SrCaPd2Ga2 (P-3m1)

This crystal was modelled from SrCaAu2Ga2 (P-3m1) by replacing Au by Pd.

How was it computed?
The geometry is from r2SCAN (500 eV cutoff) under symmetry constraints. Values from the hybrid HSE06 and PBEsol follow a separate relaxation.

Computing times, on virtual CPUs of a shared AMD EPYC server
Method | k-points | One run
r2SCAN | 9×9×5 | 50 s on 1 CPU
PBEsol | 9×9×5 | 29 s on 1 CPU
r2SCAN+SOC | 9×9×5 | 61 s on 2 CPUs
HSE06 | 7×7×4 | 42 s on 4 CPUs
One run is the wall time to compute the 6-atom cell from scratch, at fixed geometry with those k-points, plus any analysis of its bands, orbitals and charges, which differs between methods.

A machine-learned potential finds that this structure, once disturbed, distorts and gains at least 15 meV per atom. HSE06 tends to make a metal's bands too wide and its moments too large, so a GGA is often nearer to measurement. The density of states is a broadened average over interpolated bands, and can be 20% or more from the value at the Fermi level itself.

Where are the atoms?
data_SrCaPd2Ga2
_symmetry_space_group_name_H-M 'P-3m1'
_symmetry_Int_Tables_number 164
_cell_length_a 4.397
_cell_length_b 4.397
_cell_length_c 8.096
_cell_angle_alpha 90
_cell_angle_beta 90
_cell_angle_gamma 120
loop_
_atom_site_label
_atom_site_fract_x
_atom_site_fract_y
_atom_site_fract_z
Ca1 0 0 0.5
Ga1 0.6667 0.3333 0.2757
Sr1 0 0 0
Pd1 0.3333 0.6667 0.2792

What does the calculation predict?
Property | Method and value
Formation energy (eV/atom) | r2SCAN gives −0.707, HSE06 gives −0.735, PBEsol gives −0.661
Volume per atom (Å³) | r2SCAN gives 22.60, HSE06 gives 22.92, PBEsol gives 21.77
Bulk modulus (GPa) | HSE06 gives 56, PBEsol gives 61
Density of states at E_F (states/eV per atom) | r2SCAN gives 0.58, HSE06 gives 0.52, PBEsol gives 0.60
Highest phonon at Γ (cm⁻¹) | r2SCAN gives 200, HSE06 gives 200, PBEsol gives 209

It has no band gap in r2SCAN, and the states at the Fermi level are mainly Ga p. It has none in HSE06 either.

What is known of its stability?
At 0 K, r2SCAN finds no imaginary vibration at the zone centre, though the machine-learned potential MACE-MPA-0 finds a vibration that is very soft or unstable.